Relaxed structures: Pb5STe4

In Pb5STe4, every Pb atom was replaced by Ge or Sn. Each began in the structure of Pb5STe4, and the atoms and the lattice relaxed within its symmetry.

Sn5STe4 (R-3m), held on the lattice of Pb5STe4, relaxed in r2SCAN:
{"group": "R-3m", "cell": {"a": 4.541, "c": 55.54}, "sites": [["S", "3b", 0, 0, 0.5], ["Sn", "3a", 0, 0, 0], ["Sn", "6c", 0, 0, 0.1947], ["Sn", "6c", 0, 0, 0.4026], ["Te", "6c", 0, 0, 0.1038], ["Te", "6c", 0, 0, 0.2988]]}

Sn5STe4 (R-3m), held on the lattice of Pb5STe4, relaxed in PBEsol:
{"group": "R-3m", "cell": {"a": 4.478, "c": 54.779}, "sites": [["S", "3b", 0, 0, 0.5], ["Sn", "3a", 0, 0, 0], ["Sn", "6c", 0, 0, 0.1943], ["Sn", "6c", 0, 0, 0.4028], ["Te", "6c", 0, 0, 0.1041], ["Te", "6c", 0, 0, 0.2987]]}
